Crystal record: Hf3ZrC2Si2 (Pm)

Hf3ZrC2Si2 was modelled from Ti2CSi (Pmc21; itself made from TiSi by substitution) by replacing Ti by Zr, then replacing 75% of the Zr by Hf in an ordered pattern.

How was it computed?
We optimised the atoms and lattice with plane-wave r2SCAN in our DFT code, keeping the symmetry. For comparison we relaxed it with the machine-learned potential MACE-MPA-0.

Computing times, on virtual CPUs of a shared Intel Xeon (Granite Rapids) server
Method | k-points | One run
r2SCAN (our DFT code) | 12×8×6 | 1.7 min on 6 CPUs
r2SCAN (VASP) | 12×8×6 | not given
r2SCAN+D3(BJ) (our DFT code) | 12×8×6 | 6.1 min on 1 CPU
MACE-MPA-0 | n/a | under 1 s on 1 CPU
One run is the wall time to compute the 8-atom cell from scratch, at fixed geometry with those k-points, plus any analysis of its bands, orbitals and charges, which differs between methods.

The density of states is a broadened average over interpolated bands, and can be 20% or more from the value at the Fermi level itself. The formation energy's elemental references include diamond-cubic C.

What does the calculation predict?
Method | Formation energy (eV/atom) | Volume per atom (Å³) | Bulk modulus (GPa) | Density of states within 0.4 eV of E_F (states/eV per atom)
r2SCAN | −0.446 | 14.26 | n/a | 0.26
MACE-MPA-0 | −0.373 | 14.33 | 157 | n/a

It has no band gap in r2SCAN.

What is known of its stability?
At 0 K, MACE-MPA-0 finds no imaginary vibration in a supercell of 32 atoms.

Where are the atoms?
The crystal is monoclinic (Pm). Its primitive cell in POSCAR format:
Hf3ZrC2Si2
1.0
3.4025 0 0
0 5.0106 -0.0057
0 -0.0076 6.6907
C Si Hf Zr
2 2 3 1
Direct
0 0.6126 0.5404
0 0.3843 0.0482
0.5 0.8676 0.4621
0.5 0.1343 0.9641
0 0.143 0.67
0.5 0.3758 0.3222
0 0.8578 0.1709
0.5 0.6246 0.8221